Computed properties of Pd6BBi2 (Fm-3m)

The starting structure is a calculated one from the Alexandria database (agm005595371).

We optimised the atoms and lattice with plane-wave r2SCAN in VASP, keeping the symmetry. For comparison we relaxed it with PBEsol (VASP) and the machine-learned potential PET-OMAD-S.

Computing times, on virtual CPUs of a shared Intel Xeon server
Method | k-points | One run
r2SCAN (VASP) | 6×6×6 | 3 min on 1 CPU
PBEsol (VASP) | 6×6×6 | 80 s on 1 CPU
OFR2 (VASP) | 6×6×6 | 2 min on 1 CPU
PET-OMAD-S | n/a | under 1 s on 1 CPU
One run is the wall time to compute the 9-atom cell from scratch, at fixed geometry with those k-points, plus any analysis of its bands, orbitals and charges, which differs between methods.

The density of states is a broadened average over interpolated bands, and can be 20% or more from the value at the Fermi level itself.

Property | Method and value
Formation energy (eV/atom) | r2SCAN gives −0.230, PBEsol gives −0.260, PET-OMAD-S gives −0.276
Volume per atom (Å³) | r2SCAN gives 16.61, PBEsol gives 16.14, PET-OMAD-S gives 16.20
Bulk modulus (GPa) | PBEsol gives 147, PET-OMAD-S gives 136
Density of states at E_F (states/eV per atom) | r2SCAN gives 0.44, PBEsol gives 0.51
Highest phonon at Γ (cm⁻¹) | PBEsol gives 517, PET-OMAD-S gives 525

It has no band gap in r2SCAN, and the states at the Fermi level are mainly Pd d. With 8×8×8 k-points in place of 6×6×6, r2SCAN gives a density of states at E_F of 0.48 states/eV per atom.

At 0 K, PBEsol finds no imaginary vibration at the zone centre.

data_Pd6BBi2
_symmetry_space_group_name_H-M 'Fm-3m'
_symmetry_Int_Tables_number 225
_cell_length_a 8.425
_cell_length_b 8.425
_cell_length_c 8.425
_cell_angle_alpha 90
_cell_angle_beta 90
_cell_angle_gamma 90
loop_
_atom_site_label
_atom_site_fract_x
_atom_site_fract_y
_atom_site_fract_z
B1 0 0 0
Pd1 0 0 0.2512
Bi1 0.25 0.25 0.25